Crystal record: AgNiAlF6 (P321)

The starting structure is that of LiMgAlF6 (P321), with Mg replaced by Ni, and Li replaced by Ag.

VASP relaxed the atoms and the lattice in PBE+U, with PBE PAW potentials (F, Al, Ni_pv, Ag), a 520 eV cutoff, Gaussian smearing of 0.05 eV, U = 6.2 eV on Ni d and 3×3×5 k-points along the computed cell's own vectors. r2SCAN was run once at that geometry, with no U, from the same starting spins. The spins are collinear and spin–orbit coupling is left out, so no moment has an orbital part. An atom's moment is the part within a sphere round it, so the atoms' moments needn't add up to the cell's. In a test, such moments on V to Ni lay typically 0.2 to 0.4 μB from measured ordered moments. In a test, a search of spin orders like the one below ended with antiparallel spins for three in four known antiferromagnets, and with parallel ones for seven in eight ferromagnets.

Computing times, on virtual CPUs of a shared server
Method | k-points | Work | Runs | Total CPU time
PBE+U (VASP) | 3×3×5 | 1 cell of 27 atoms, relaxed | 3 | 2.9 h
r2SCAN (VASP) | 3×3×5 | 1 cell of 27 atoms, fixed geometry | 1 | 2 h
A total includes any relaxation, mostly from another method's geometry, and further runs for band edges, spin states, other properties or references, whose cells and meshes can differ.

The PBE+U formation energy is against the pure elements, each relaxed by the same method but with no U on Ni. It includes the fitted corrections of Wang et al. (2021) that the Materials Project uses: −0.462 eV for each F and −2.541 eV for each Ni. In a test on known compounds, such values lay typically 0.05 eV per atom from measured enthalpies, and over 0.18 in one case of ten. It doesn't show whether the crystal is stable against other compounds.

Net spin moment of the 27-atom cell: PBE+U gives 6.00 μB, r2SCAN gives 6.00 μB
Formation energy: PBE+U gives −2.695 eV/atom
Volume: PBE+U gives 12.54 Å³ per atom

In PBE+U the state given has parallel spins, and a gap at the computed k-points. Its spins started with sizes of 3 μB on Ni. The crystal was first relaxed from a start with parallel spins, and one other pattern of signs was then tried at that geometry. The first state is the one given. The other had antiparallel spins that don't cancel, with a net moment of 2.00 μB for this cell, and lay within 1 meV per atom of Ni of it, above or below. So small a difference leaves the true order open. The relaxation kept the symmetry of the atoms and their starting spins. Any distortions of under 0.02 Å were then averaged out.

The crystal is trigonal, P321 (No. 150), with a = 9.014 Å, c = 4.813 Å. These and the sites are of the conventional cell, and the computed one has 27 atoms.

Element | Site | Position | Spin moment in PBE+U (μB) | Spin moment in r2SCAN (μB)
F | 6g | 0.0725, 0.1959, 0.2075 | 0.02 | 0.03
F | 6g | 0.1430, 0.5625, 0.2598 | 0.02 | 0.03
F | 6g | 0.4803, 0.2042, 0.2744 | 0.02 | 0.03
Al | 1a | 0, 0, 0 | 0.00 | 0.00
Al | 2d | 1/3, 2/3, 0.4941 | 0.01 | 0.01
Ni | 3e | 0, 0.3569, 0 | 1.86 | 1.79
Ag | 3f | 0, 0.6943, 1/2 | 0.00 | 0.01